Relaxed structures from a DFT study of interstitial Ni in ZrO2 (P21/c)

They can include metastable forms and reference structures, such as a clean host or a free molecule. Learned potentials proposed many of the starting structures, and made any amorphous part.

A periodic cell (NiO96Zr48, charge +1, atomic moments summing to 1 μB), relaxed in r2SCAN:
145
Lattice="-4.2916 10.4506 -5.2504 -4.2916 -10.4506 -5.2504 -6.8758 0 10.5295" pbc="T T T"
Zr -7.863 0.211 -8.866
O -8.813 -1.338 -7.733
O -6.924 -4.349 -7.063
O -6.971 0.86 -7.035
Zr -10.397 -0.216 -6.726
Zr -8.105 -2.831 -6.344
Zr -8.12 2.419 -6.331
O -6.371 -1.739 -6.089
O -6.373 3.484 -6.069
O -4.527 -3.956 -5.372
O -4.534 1.268 -5.377
O -4.533 6.489 -5.363
O -4.562 -9.174 -5.33
O -9.682 1.27 -5.344
O -9.206 -1.27 -5.138
O -7.357 -3.479 -4.429
O -7.347 1.76 -4.428
O -7.374 6.961 -4.429
Zr -10.767 -2.419 -4.15
Zr -5.614 -2.398 -4.158
Zr -5.65 -7.6 -4.147
Zr -5.611 2.84 -4.146
Zr -5.659 8.042 -4.14
Zr -8.492 0.216 -3.756
Zr -8.544 -5.007 -3.716
Zr -3.383 -5.005 -3.728
Zr -3.386 0.218 -3.729
Zr -8.548 5.438 -3.71
Zr -3.383 5.449 -3.73
O -6.775 -0.862 -3.457
O -6.811 -6.083 -3.437
O -11.918 -0.861 -3.445
O -6.806 4.355 -3.437
O -5.041 -9.07 -2.69
O -10.117 -3.888 -2.72
O -4.963 -3.883 -2.741
O -10.075 1.337 -2.748
O -4.958 1.347 -2.739
O -4.958 6.572 -2.735
O -4.48 -6.563 -2.511
O -9.555 -1.382 -2.542
O -4.472 -1.346 -2.514
O -9.639 3.878 -2.496
O -4.475 3.887 -2.51
O -7.786 -4.368 -1.795
O -2.635 -4.357 -1.81
O -12.889 0.866 -1.757
O -7.786 0.856 -1.801
O -2.634 0.873 -1.803
O -7.79 6.096 -1.794
Zr -11.025 -0.212 -1.616
Zr -6.053 -5.445 -1.515
Zr -6.047 -0.221 -1.516
Zr -6.049 5.012 -1.521
Zr -8.946 -2.852 -1.084
Zr -3.829 -2.836 -1.104
Zr -8.938 2.408 -1.091
Zr -3.824 2.396 -1.097
Zr -8.986 7.61 -1.085
O -7.24 -6.972 -0.801
O -7.223 -1.753 -0.812
O -12.383 -1.713 -0.819
O -2.1 -1.749 -0.819
O -7.223 3.49 -0.802
O -2.09 3.491 -0.819
O -7.25 8.691 -0.803
O -10.549 -3.954 -0.09
O -5.4 -3.962 -0.105
O -10.502 1.278 -0.124
O -5.397 1.269 -0.105
O -10.555 6.491 -0.09
O -5.389 6.495 -0.108
Ni -12.88 0.003 0.025
O -10.07 -6.494 0.141
O -4.916 -6.495 0.127
O -10.034 -1.277 0.098
O -4.907 -1.269 0.124
O -10.063 3.962 0.132
O -4.906 3.961 0.124
O -13.362 -3.469 0.838
O -8.215 -3.492 0.838
O -8.205 1.749 0.838
O -3.081 1.752 0.832
O -8.223 6.966 0.837
O -8.225 -8.713 0.857
O -13.383 1.716 0.87
Zr -6.492 -7.62 1.113
Zr -11.606 -2.422 1.118
Zr -6.481 -2.396 1.116
Zr -11.62 2.844 1.123
Zr -6.477 2.835 1.124
Zr -9.396 -5.013 1.548
Zr -9.388 0.222 1.528
Zr -4.258 0.221 1.535
Zr -9.4 5.449 1.547
O -7.672 -6.102 1.832
O -12.874 -0.864 1.806
O -7.67 -0.873 1.822
O -2.519 -0.856 1.82
O -12.821 4.345 1.827
O -7.669 4.357 1.829
O -10.973 -3.88 2.528
O -5.83 -3.887 2.53
O -10.989 1.34 2.515
O -5.833 1.346 2.533
O -10.98 6.573 2.541
O -10.523 -1.345 2.736
O -10.499 -6.57 2.77
O -5.348 -1.347 2.758
O -10.492 3.879 2.757
O -5.342 3.882 2.761
O -10.483 9.111 2.784
O -8.654 -4.361 3.471
O -8.659 0.865 3.456
O -3.53 0.862 3.476
O -8.651 6.107 3.471
Zr -6.922 -5.449 3.749
Zr -12.073 -0.202 3.749
Zr -6.919 -0.218 3.748
Zr -6.922 5.005 3.747
Zr -12.077 -5.437 3.751
Zr -12.072 5.003 3.752
Zr -9.866 -8.029 4.18
Zr -9.831 -2.827 4.169
Zr -9.829 2.393 4.169
Zr -4.692 2.398 4.177
Zr -9.852 7.608 4.176
O -8.111 -6.982 4.461
O -8.101 -1.741 4.456
O -8.098 3.478 4.456
O -6.259 1.261 5.173
O -10.924 -6.496 5.388
O -10.923 -1.261 5.376
O -5.771 -1.268 5.397
O -10.918 3.96 5.389
O -10.971 9.172 5.423
O -9.083 -3.477 6.093
O -9.08 1.741 6.093
Zr -7.352 -2.392 6.38
Zr -7.35 2.828 6.38
Zr -5.108 0.203 6.801
O -8.522 -0.865 7.093
O -8.527 4.361 7.078
O -6.658 1.345 7.813
Zr -7.793 -0.222 9.021

A periodic cell (NiO96Zr48, charge +3, atomic moments summing to 1 μB), relaxed in r2SCAN:
145
Lattice="-4.2916 10.4506 -5.2504 -4.2916 -10.4506 -5.2504 -6.8758 0 10.5295" pbc="T T T"
Zr -7.973 0.236 -8.838
O -8.811 -1.323 -7.731
O -6.93 -4.345 -7.067
O -6.977 0.867 -7.078
Zr -10.425 -0.216 -6.704
Zr -8.106 -2.824 -6.342
Zr -8.124 2.437 -6.319
O -6.362 -1.727 -6.147
O -6.373 3.483 -6.065
O -4.531 -3.958 -5.37
O -4.533 1.271 -5.373
O -4.529 6.497 -5.363
O -4.571 -9.158 -5.312
O -9.679 1.268 -5.338
O -9.21 -1.268 -5.144
O -7.357 -3.461 -4.436
O -7.336 1.765 -4.433
O -7.376 6.969 -4.424
Zr -10.765 -2.436 -4.163
Zr -5.605 -2.4 -4.164
Zr -5.689 -7.583 -4.147
Zr -5.605 2.854 -4.138
Zr -5.674 8.042 -4.139
Zr -8.464 0.217 -3.778
Zr -8.547 -5.004 -3.722
Zr -3.392 -5.004 -3.719
Zr -3.385 0.219 -3.721
Zr -8.547 5.433 -3.709
Zr -3.385 5.451 -3.727
O -6.751 -0.846 -3.483
O -6.812 -6.064 -3.439
O -11.911 -0.866 -3.405
O -6.803 4.361 -3.438
O -10.078 1.324 -2.751
O -5.08 -9.048 -2.671
O -10.117 -3.891 -2.716
O -4.965 -3.878 -2.739
O -4.954 1.355 -2.735
O -4.959 6.588 -2.733
O -9.518 -1.402 -2.561
O -4.481 -6.559 -2.515
O -4.463 -1.346 -2.515
O -9.639 3.863 -2.498
O -4.47 3.899 -2.512
O -7.786 -4.387 -1.792
O -2.633 -4.361 -1.815
O -7.801 0.834 -1.8
O -2.629 0.883 -1.799
O -7.795 6.089 -1.793
Zr -10.916 -0.235 -1.644
O -12.92 0.782 -1.58
Zr -6.051 -5.447 -1.509
Zr -6.038 -0.219 -1.519
Zr -6.051 5.017 -1.522
Zr -8.909 -2.868 -1.085
Zr -3.83 -2.835 -1.106
Zr -8.923 2.409 -1.092
Zr -3.837 2.401 -1.097
Zr -8.993 7.597 -1.093
O -7.241 -6.99 -0.795
O -7.205 -1.763 -0.822
O -2.082 -1.757 -0.822
O -12.414 -1.598 -0.77
O -7.222 3.482 -0.808
O -2.095 3.496 -0.819
O -7.262 8.687 -0.798
O -5.395 -3.965 -0.103
O -10.55 -3.948 -0.089
O -10.521 1.246 -0.121
O -5.406 1.267 -0.105
O -10.556 6.486 -0.086
O -5.394 6.497 -0.104
Ni -12.882 0.001 0.024
O -10.067 -6.492 0.138
O -4.912 -6.497 0.123
O -10.026 -1.292 0.08
O -4.9 -1.267 0.124
O -10.068 3.954 0.132
O -4.911 3.964 0.122
O -8.211 -3.495 0.837
O -13.355 -3.437 0.842
O -13.351 1.599 0.818
O -8.223 1.757 0.841
O -3.101 1.763 0.84
O -8.224 6.968 0.834
O -8.237 -8.722 0.916
Zr -6.491 -7.626 1.11
Zr -11.56 -2.491 1.116
Zr -6.469 -2.401 1.116
Zr -6.476 2.835 1.125
Zr -11.585 2.857 1.127
Zr -9.378 0.218 1.532
Zr -4.268 0.219 1.538
Zr -9.394 5.456 1.547
Zr -9.376 -5.025 1.55
O -12.844 -0.781 1.627
O -7.667 -6.105 1.835
O -7.677 -0.883 1.818
O -2.506 -0.834 1.819
O -12.845 4.293 1.827
O -7.673 4.362 1.834
O -10.961 -3.892 2.538
O -5.836 -3.899 2.531
O -10.994 1.346 2.517
O -5.844 1.346 2.534
O -10.988 6.565 2.544
O -10.583 -1.345 2.722
O -10.513 -6.558 2.76
O -5.352 -1.355 2.754
O -10.486 3.886 2.755
O -5.342 3.878 2.758
O -10.48 9.106 2.781
O -8.657 -4.372 3.48
O -3.555 0.846 3.502
O -8.671 0.854 3.458
O -8.629 6.159 3.471
Zr -6.921 -5.45 3.746
Zr -12.097 -5.425 3.748
Zr -6.921 -0.219 3.74
Zr -6.914 5.005 3.738
Zr -12.064 -0.16 3.773
Zr -12.079 4.995 3.751
Zr -9.913 -7.959 4.182
Zr -9.831 -2.828 4.177
Zr -9.819 2.402 4.172
Zr -4.702 2.401 4.183
Zr -9.889 7.595 4.171
O -8.118 -7.013 4.457
O -8.105 -1.745 4.453
O -8.093 3.48 4.453
O -6.261 1.254 5.176
O -10.924 -6.502 5.387
O -10.922 -1.253 5.373
O -5.773 -1.27 5.393
O -10.918 3.966 5.384
O -10.952 9.206 5.419
O -9.089 -3.479 6.096
O -9.078 1.746 6.096
Zr -7.364 -2.401 6.376
Zr -7.351 2.829 6.372
Zr -5.118 0.161 6.776
O -8.511 -0.854 7.091
O -8.525 4.373 7.069
O -6.599 1.346 7.827
Zr -7.804 -0.217 9.017

A periodic cell (NiO48Zr24, charge +3, atomic moments summing to 1 μB), relaxed in r2SCAN:
73
Lattice="6.0144 -5.2253 -5.2696 6.0144 5.2253 -5.2696 3.4302 0 10.5104" pbc="T T T"
O 8.517 0.827 -7.106
Zr 10.286 -0.216 -6.807
Zr 7.402 -2.835 -6.36
Zr 7.414 2.424 -6.403
O 9.14 -1.778 -6.132
O 10.918 1.28 -5.412
O 6.324 -1.292 -5.234
O 11.437 -1.251 -5.181
O 6.267 3.937 -5.178
O 8.126 -3.476 -4.459
O 8.031 1.785 -4.501
Zr 4.785 -2.453 -4.174
Zr 9.858 -2.379 -4.193
Zr 9.837 2.825 -4.209
Zr 4.754 2.872 -4.151
Zr 12.074 0.25 -3.784
Zr 6.936 0.205 -3.75
O 8.67 -0.84 -3.506
O 5.368 -3.884 -2.756
O 10.484 1.378 -2.788
O 5.336 1.361 -2.748
O 5.795 -1.33 -2.576
O 10.985 -1.305 -2.573
O 5.863 3.889 -2.54
O 7.692 -4.346 -1.841
O 2.487 0.822 -1.825
O 7.659 0.878 -1.841
O 12.819 0.941 -1.833
Zr 9.397 -0.179 -1.581
Zr 4.284 -0.152 -1.544
Zr 14.496 -0.209 -1.527
Zr 6.493 -2.825 -1.137
Zr 6.497 2.417 -1.118
O 3.111 -1.769 -0.952
O 8.228 -1.726 -0.879
O 8.254 3.478 -0.845
O 10.099 1.305 -0.161
O 4.928 1.266 -0.128
O 10.577 -1.245 0.028
O 5.391 -1.25 0.08
O 7.234 -3.451 0.773
O 12.447 1.816 0.766
O 7.232 1.755 0.855
Zr 8.971 -2.389 1.004
Zr 8.94 2.844 1.06
Zr 11.315 0.246 1.419
Zr 0.945 0.21 1.52
Zr 6.046 0.186 1.489
O 12.995 -0.863 1.738
O 2.679 -0.858 1.769
O 7.836 -0.845 1.77
O 7.801 4.398 1.794
O 9.7 1.359 2.448
O 9.552 -3.832 2.54
O 4.556 1.362 2.513
O 10.255 -1.393 2.6
O 4.995 -1.324 2.715
O 10.085 3.895 2.727
Zr 8.839 -0.233 3.482
O 6.878 0.838 3.558
Zr 3.392 -0.196 3.7
Zr 5.59 -2.807 4.117
Zr 5.579 2.493 4.101
O 7.335 3.484 4.436
O 7.37 -1.538 4.456
O 9.209 -3.954 5.144
O 9.039 1.16 5.143
O 4.053 1.301 5.153
Ni 7.038 0.106 5.253
O 4.56 -1.209 5.357
O 6.404 1.652 6.042
O 6.943 -0.75 6.882
Zr 4.956 0.228 6.899

A periodic cell (NiO96Zr48, charge +3, atomic moments summing to 1 μB), relaxed in r2SCAN:
145
Lattice="-4.2916 10.4506 -5.2504 -4.2916 -10.4506 -5.2504 -6.8758 0 10.5295" pbc="T T T"
Zr -7.681 0.222 -8.965
O -8.754 -1.343 -7.757
O -6.927 -4.349 -7.052
O -6.924 0.885 -7.043
Zr -10.335 -0.221 -6.763
Zr -8.116 -2.825 -6.347
Zr -8.132 2.401 -6.338
O -6.355 -1.748 -6.061
O -6.393 3.5 -6.061
O -4.539 -9.173 -5.355
O -4.519 -3.934 -5.358
O -4.533 6.493 -5.361
O -9.715 1.267 -5.346
O -4.555 1.296 -5.311
O -9.192 -1.263 -5.122
O -7.368 -3.471 -4.411
O -7.394 1.763 -4.408
O -7.36 6.988 -4.43
Zr -5.607 8.05 -4.16
Zr -5.603 -7.595 -4.131
Zr -10.762 -2.4 -4.131
Zr -5.666 -2.399 -4.136
Zr -5.679 2.864 -4.143
Zr -8.546 -5.009 -3.706
Zr -3.377 -4.992 -3.722
Zr -8.562 0.222 -3.709
Zr -8.548 5.439 -3.718
Zr -3.4 5.452 -3.711
Zr -3.646 0.229 -3.58
O -6.801 -6.08 -3.436
O -11.97 -0.88 -3.429
O -6.798 -0.831 -3.432
O -6.815 4.38 -3.434
O -4.96 -9.092 -2.72
O -10.126 -3.894 -2.716
O -4.96 -3.863 -2.73
O -10.151 1.346 -2.718
O -5.067 1.398 -2.67
O -4.968 6.577 -2.731
O -4.47 -6.549 -2.504
O -9.645 -1.351 -2.492
O -4.519 -1.326 -2.488
O -9.644 3.87 -2.494
O -4.485 3.893 -2.506
O -7.797 -4.366 -1.787
O -2.634 -4.343 -1.813
O -12.961 0.855 -1.783
O -7.849 0.851 -1.752
O -2.69 0.87 -1.796
O -7.79 6.056 -1.79
Zr -6.052 -5.432 -1.526
Zr -11.213 -0.219 -1.5
Zr -6.129 -0.211 -1.46
Zr -6.052 5.007 -1.503
Zr -8.994 -2.85 -1.089
Zr -3.809 -2.824 -1.09
Zr -8.996 2.402 -1.065
Zr -3.834 2.443 -1.061
Zr -8.913 7.581 -1.081
O -2.068 -1.733 -0.889
O -7.237 -6.994 -0.83
O -7.255 -1.768 -0.81
O -12.393 -1.747 -0.79
O -7.245 3.466 -0.79
O -2.082 3.491 -0.804
O -7.202 8.679 -0.823
O -10.554 -3.973 -0.078
O -5.388 -3.959 -0.108
O -10.553 1.257 -0.071
O -5.392 1.271 -0.081
O -10.555 6.505 -0.084
O -5.388 6.492 -0.099
O -10.072 -6.521 0.138
O -4.944 -6.495 0.129
O -4.913 -1.264 0.096
O -10.068 3.962 0.14
O -4.917 3.959 0.131
O -10.063 -1.272 0.15
O -8.31 -8.693 0.823
O -8.217 -3.494 0.825
O -3.053 1.779 0.837
O -8.204 6.947 0.835
O -13.379 -3.482 0.854
O -8.232 1.724 0.909
O -13.374 1.751 0.851
Zr -6.503 -7.628 1.128
Zr -6.463 -2.451 1.069
Zr -11.655 -2.396 1.134
Zr -11.646 2.834 1.124
Zr -6.498 2.83 1.113
Zr -9.418 0.175 1.543
Zr -4.167 0.218 1.471
Zr -9.398 -4.989 1.554
Zr -9.384 5.432 1.553
O -7.685 -6.1 1.832
O -12.806 -0.85 1.845
O -7.629 -0.893 1.832
O -2.457 -0.839 1.769
O -7.677 4.341 1.844
O -12.815 4.376 1.826
O -5.827 -3.899 2.532
O -5.788 1.329 2.517
O -10.964 6.565 2.545
O -10.985 -3.876 2.553
O -10.916 1.354 2.569
O -5.222 -1.417 2.668
O -10.488 -6.545 2.77
O -10.481 -1.338 2.784
O -10.51 3.895 2.765
O -5.351 3.868 2.757
O -8.616 -4.271 3.462
O -3.528 0.82 3.466
O -8.655 6.09 3.476
Zr -6.644 -0.26 3.55
O -8.605 0.823 3.613
Zr -6.913 -5.443 3.742
Zr -12.081 -5.44 3.768
Zr -12.088 -0.201 3.767
Zr -12.093 5.022 3.757
Zr -6.929 5.001 3.752
Zr -9.825 -8.047 4.184
Zr -9.878 -2.839 4.177
Zr -4.639 2.416 4.155
Zr -9.896 2.482 4.174
Zr -9.831 7.622 4.187
O -8.098 -6.962 4.454
O -8.117 -1.55 4.516
O -8.129 3.475 4.488
O -6.438 1.15 5.198
O -5.72 -1.308 5.326
Ni -8.45 0.092 5.307
O -10.921 -6.473 5.395
O -10.906 -1.222 5.413
O -10.924 3.95 5.394
O -10.923 9.199 5.381
O -9.054 -3.435 6.088
O -9.065 1.64 6.09
Zr -7.272 -2.469 6.382
Zr -7.307 2.882 6.413
Zr -5.109 0.187 6.814
O -8.535 -0.755 6.944
O -8.561 4.309 7.105
O -6.7 1.365 7.807
O -6.261 -1.344 7.988
Zr -7.775 -0.16 9.027

A periodic cell (NiO48Zr24, charge +3, net moment 1 μB), relaxed in HSE06:
73
Lattice="6.0144 -5.2253 -5.2696 6.0144 5.2253 -5.2696 3.4302 0 10.5104" pbc="T T T"
O 8.516 0.911 -7.069
Zr 10.183 -0.229 -6.748
Zr 7.299 2.381 -6.391
O 9.043 -1.772 -6.059
O 10.936 1.267 -5.359
O 6.263 -1.269 -5.19
O 11.395 -1.281 -5.148
O 6.234 3.987 -5.13
O 8.123 -3.646 -4.489
O 8.156 1.771 -4.49
Zr 9.901 -2.383 -4.159
Zr 9.929 2.739 -4.176
Zr 7.016 0.227 -3.801
Zr 12.113 0.194 -3.734
Zr 6.63 -5.006 -3.59
O 8.683 -0.912 -3.48
O 5.411 1.339 -2.795
O 10.53 1.32 -2.758
O 5.247 -3.84 -2.683
O 5.938 -1.387 -2.597
O 10.994 -1.359 -2.521
O 5.774 3.885 -2.485
O 7.643 -4.384 -1.858
O 7.681 0.847 -1.857
O 12.85 0.883 -1.84
Zr 4.556 -0.221 -1.69
O 2.558 0.787 -1.603
Zr 9.417 -0.231 -1.535
Zr 14.542 -0.219 -1.547
Zr 6.54 -2.847 -1.071
Zr 6.549 2.4 -1.108
O 8.254 3.497 -0.896
O 8.253 -1.762 -0.822
O 3.062 -1.581 -0.79
O 4.951 1.237 -0.15
O 10.076 1.269 -0.146
Ni 2.586 -0.001 -0.005
O 5.434 -1.292 0.055
O 10.553 -1.27 0.107
O 7.273 -3.51 0.799
O 7.257 1.751 0.778
O 12.377 1.761 0.782
Zr 8.988 -2.391 1.088
Zr 8.984 2.825 1.069
Zr 6.088 0.218 1.508
Zr 11.213 0.23 1.496
O 2.613 -0.788 1.593
O 7.779 -0.884 1.801
O 12.948 -0.849 1.818
O 7.818 4.343 1.815
O 9.732 -3.875 2.529
O 4.481 1.336 2.489
O 9.636 1.358 2.482
O 4.884 -1.351 2.701
O 10.1 -1.321 2.719
O 10.135 3.888 2.742
O 6.797 0.882 3.416
Zr 3.412 -0.164 3.729
Zr 8.517 -0.195 3.695
Zr 5.627 -2.836 4.142
Zr 10.701 -2.74 4.137
Zr 5.631 2.399 4.161
O 7.342 -1.716 4.431
O 7.358 3.473 4.453
O 4.063 1.251 5.134
O 9.235 1.28 5.109
O 9.181 -3.935 5.176
O 4.538 -1.252 5.366
O 6.362 1.727 6.126
Zr 8.075 -2.38 6.301
Zr 8.067 2.824 6.339
Zr 5.189 0.163 6.771
O 6.972 -0.843 7.088

A periodic cell (NiO48Zr24, charge +2), relaxed in HSE06:
73
Lattice="6.0144 -5.2253 -5.2696 6.0144 5.2253 -5.2696 3.4302 0 10.5104" pbc="T T T"
O 8.525 0.911 -7.077
Zr 10.202 -0.22 -6.758
Zr 7.301 -2.779 -6.377
Zr 7.312 2.384 -6.376
O 9.052 -1.757 -6.065
O 10.93 1.28 -5.368
O 6.268 -1.282 -5.181
O 11.401 -1.266 -5.151
O 6.202 3.956 -5.121
O 8.138 -3.617 -4.492
O 8.147 1.759 -4.481
Zr 9.888 -2.383 -4.172
Zr 9.901 2.778 -4.172
Zr 6.998 0.218 -3.792
Zr 12.102 0.208 -3.738
Zr 6.686 -5.026 -3.612
O 8.677 -0.907 -3.474
O 5.406 1.34 -2.794
O 10.521 1.331 -2.76
O 5.269 -3.848 -2.699
O 5.918 -1.379 -2.584
O 10.989 -1.357 -2.527
O 5.778 3.883 -2.487
O 7.684 0.851 -1.853
O 7.642 -4.38 -1.837
O 12.842 0.88 -1.838
Zr 4.499 -0.204 -1.668
O 2.575 0.81 -1.675
Zr 9.417 -0.231 -1.538
Zr 14.536 -0.226 -1.545
Zr 6.524 -2.839 -1.084
Zr 6.548 2.402 -1.113
O 8.26 3.491 -0.881
O 8.246 -1.76 -0.826
O 3.045 -1.603 -0.784
O 4.983 1.267 -0.157
O 10.079 1.268 -0.143
Ni 2.587 0.003 -0.003
O 5.422 -1.276 0.063
O 10.552 -1.27 0.104
O 7.261 -3.495 0.804
O 7.27 1.754 0.784
O 12.387 1.752 0.781
Zr 8.989 -2.395 1.084
Zr 8.989 2.831 1.077
Zr 6.094 0.225 1.507
Zr 11.211 0.23 1.499
O 2.598 -0.807 1.667
O 7.789 -0.878 1.796
O 12.941 -0.857 1.817
O 7.812 4.349 1.81
O 9.706 -3.881 2.522
O 4.487 1.337 2.484
O 9.641 1.356 2.487
O 4.91 -1.346 2.706
O 10.107 -1.333 2.723
O 10.127 3.888 2.749
O 6.805 0.877 3.417
Zr 3.401 -0.177 3.714
Zr 8.529 -0.208 3.699
Zr 5.627 -2.832 4.145
Zr 5.624 2.392 4.153
O 7.352 -1.727 4.428
O 7.343 3.472 4.447
O 4.055 1.253 5.128
O 9.23 1.264 5.111
O 9.194 -3.952 5.165
O 4.545 -1.255 5.373
O 6.359 1.726 6.106
Zr 8.092 -2.388 6.314
Zr 8.066 2.822 6.344
Zr 5.198 0.175 6.785
O 6.968 -0.856 7.074

A periodic cell (NiO48Zr24, charge +1, net moment 1 μB), relaxed in HSE06:
73
Lattice="6.0144 -5.2253 -5.2696 6.0144 5.2253 -5.2696 3.4302 0 10.5104" pbc="T T T"
O 8.519 0.873 -7.08
Zr 10.22 -0.223 -6.765
Zr 7.32 -2.804 -6.371
Zr 7.342 2.386 -6.379
O 9.063 -1.753 -6.069
O 10.935 1.271 -5.372
O 6.264 -1.272 -5.178
O 11.402 -1.265 -5.149
O 6.207 3.947 -5.125
O 8.136 1.752 -4.48
O 8.095 -3.511 -4.438
Zr 9.858 -2.387 -4.17
Zr 9.88 2.803 -4.178
Zr 6.979 0.222 -3.784
Zr 12.089 0.212 -3.741
Zr 6.753 -5.025 -3.625
O 8.682 -0.872 -3.47
O 5.397 1.341 -2.792
O 10.519 1.342 -2.761
O 5.286 -3.856 -2.708
O 5.9 -1.372 -2.572
O 10.981 -1.352 -2.525
O 5.787 3.883 -2.488
O 7.647 -4.373 -1.811
O 2.58 0.877 -1.8
O 7.683 0.863 -1.844
O 12.835 0.87 -1.834
Zr 4.433 -0.203 -1.656
Zr 9.412 -0.223 -1.539
Zr 14.545 -0.225 -1.545
Zr 6.51 -2.834 -1.086
Zr 6.534 2.401 -1.107
O 8.24 -1.753 -0.828
O 3.089 -1.712 -0.839
O 8.245 3.492 -0.834
O 4.977 1.276 -0.154
O 10.079 1.268 -0.141
Ni 2.588 0.002 -0.004
O 5.425 -1.273 0.075
O 10.551 -1.27 0.102
O 7.254 -3.487 0.812
O 7.268 1.749 0.794
O 12.391 1.749 0.787
Zr 8.985 -2.394 1.085
Zr 8.989 2.834 1.087
Zr 6.085 0.224 1.506
Zr 11.217 0.222 1.5
O 2.592 -0.876 1.789
O 7.796 -0.871 1.794
O 12.946 -0.866 1.807
O 7.804 4.35 1.814
O 9.675 -3.883 2.516
O 4.486 1.336 2.486
O 9.649 1.351 2.485
O 4.94 -1.343 2.714
O 10.111 -1.343 2.723
O 10.129 3.888 2.745
O 6.812 0.875 3.416
Zr 3.396 -0.205 3.717
Zr 8.54 -0.213 3.701
Zr 5.63 -2.833 4.145
Zr 5.625 2.389 4.144
O 7.361 -1.739 4.419
O 7.346 3.476 4.436
O 4.056 1.26 5.131
O 9.229 1.264 5.109
O 9.191 -3.954 5.155
O 4.545 -1.261 5.37
O 6.371 1.73 6.063
Zr 8.106 -2.393 6.316
Zr 8.081 2.823 6.338
Zr 5.204 0.203 6.783
O 6.967 -0.856 7.043

A periodic cell (NiO48Zr24, charge +4), relaxed in HSE06:
73
Lattice="6.0144 -5.2253 -5.2696 6.0144 5.2253 -5.2696 3.4302 0 10.5104" pbc="T T T"
O 8.627 1.043 -7.281
Zr 10.315 -0.16 -7.079
Zr 7.396 2.4 -6.451
Zr 7.348 -2.774 -6.348
O 8.984 -1.22 -5.845
O 10.75 1.286 -5.517
O 6.23 -1.27 -5.115
O 6.28 3.958 -5.131
O 11.149 -1.055 -4.948
Ni 9.635 0.114 -4.562
O 8.332 1.387 -4.564
O 8.197 -3.505 -4.511
Zr 9.925 -2.597 -4.072
Zr 6.798 0.168 -3.711
Zr 12.296 0.198 -3.677
O 8.672 -0.922 -3.444
O 10.344 1.05 -3.117
O 5.439 -3.884 -2.807
O 5.366 1.312 -2.763
O 5.83 -1.331 -2.499
O 5.84 3.854 -2.507
O 10.942 -1.462 -2.435
O 7.749 -4.296 -1.876
O 7.738 0.902 -1.908
O 12.803 0.915 -1.851
O 2.602 1.055 -1.848
Zr 9.46 -0.274 -1.47
Zr 4.216 -0.185 -1.517
Zr 14.612 -0.231 -1.481
Zr 6.601 2.323 -1.156
Zr 6.553 -2.828 -1.134
O 8.204 -1.709 -0.823
O 2.984 -1.617 -0.689
O 8.151 3.579 -0.72
O 10.127 1.285 -0.213
O 4.958 1.364 -0.128
O 10.522 -1.286 0.146
O 5.387 -1.242 0.109
O 7.237 -3.51 0.739
O 7.307 1.679 0.739
O 12.482 1.685 0.751
Zr 9.011 -2.421 1.111
Zr 3.864 -2.281 1.084
Zr 9.009 2.822 1.089
Zr 0.981 0.22 1.505
Zr 6.177 0.19 1.526
Zr 11.205 0.233 1.472
O 12.879 -0.978 1.803
O 2.596 -0.977 1.905
O 7.805 -0.956 1.864
O 7.831 4.271 1.912
O 9.657 -3.877 2.522
O 4.553 1.204 2.523
O 9.661 1.334 2.463
O 4.948 -1.481 2.749
O 10.142 -1.325 2.761
O 10.14 3.887 2.76
O 6.903 0.908 3.377
Zr 8.59 -0.197 3.723
Zr 3.403 -0.246 3.768
Zr 5.741 -2.751 4.247
Zr 5.687 2.344 4.184
O 7.362 -1.643 4.53
O 7.364 3.525 4.489
O 9.282 -3.925 5.111
O 9.325 1.301 5.143
O 4.082 1.263 5.159
O 4.541 -1.272 5.396
O 6.471 1.643 6.013
Zr 8.136 2.808 6.321
Zr 8.114 -2.377 6.383
Zr 5.219 0.245 6.807
O 6.894 -0.926 7.179

A periodic cell (NiO48Zr24, charge +4), relaxed in HSE06:
73
Lattice="6.0144 -5.2253 -5.2696 6.0144 5.2253 -5.2696 3.4302 0 10.5104" pbc="T T T"
O 8.523 0.913 -7.079
Zr 10.183 -0.23 -6.749
Zr 7.278 -2.74 -6.372
Zr 7.311 2.385 -6.391
O 9.042 -1.77 -6.057
O 10.944 1.264 -5.353
O 6.255 -1.265 -5.196
O 11.393 -1.287 -5.145
O 6.225 3.987 -5.134
O 8.12 -3.646 -4.485
O 8.157 1.769 -4.492
Zr 9.888 -2.386 -4.158
Zr 9.921 2.739 -4.177
Zr 7.016 0.229 -3.8
Zr 12.085 0.18 -3.734
Zr 6.628 -5.007 -3.593
O 8.677 -0.914 -3.47
O 5.411 1.34 -2.796
O 10.528 1.317 -2.752
O 5.246 -3.836 -2.682
O 5.939 -1.39 -2.598
O 10.988 -1.355 -2.523
O 5.774 3.884 -2.484
O 7.633 -4.383 -1.841
O 7.677 0.852 -1.846
O 12.864 0.897 -1.844
Zr 4.557 -0.22 -1.687
O 2.563 0.786 -1.599
Zr 9.406 -0.23 -1.53
Zr 14.574 -0.213 -1.547
Zr 6.531 -2.839 -1.072
Zr 6.54 2.405 -1.107
O 8.249 3.495 -0.879
O 8.246 -1.762 -0.802
O 3.065 -1.581 -0.794
O 4.96 1.237 -0.146
O 10.073 1.271 -0.141
Ni 2.586 0 -0.005
O 5.433 -1.294 0.057
O 10.557 -1.272 0.102
O 7.286 -3.524 0.827
O 7.267 1.736 0.804
O 12.384 1.76 0.762
Zr 9.013 -2.398 1.089
Zr 9 2.819 1.071
Zr 6.056 0.212 1.508
Zr 11.224 0.229 1.491
O 2.607 -0.787 1.589
O 7.765 -0.898 1.804
O 12.953 -0.854 1.807
O 7.807 4.338 1.815
O 9.741 -3.879 2.529
O 4.478 1.336 2.498
O 9.642 1.353 2.484
O 4.874 -1.347 2.701
O 10.101 -1.319 2.713
O 10.137 3.889 2.732
O 6.808 0.886 3.415
Zr 3.399 -0.165 3.732
Zr 8.544 -0.182 3.695
Zr 5.603 -2.829 4.141
Zr 5.616 2.405 4.159
O 7.33 -1.702 4.403
O 7.349 3.488 4.427
O 4.059 1.25 5.138
O 9.237 1.285 5.106
O 9.183 -3.933 5.173
O 4.542 -1.251 5.362
O 6.366 1.729 6.109
Zr 8.084 -2.387 6.302
Zr 8.075 2.819 6.337
Zr 5.202 0.163 6.767
O 6.982 -0.844 7.072
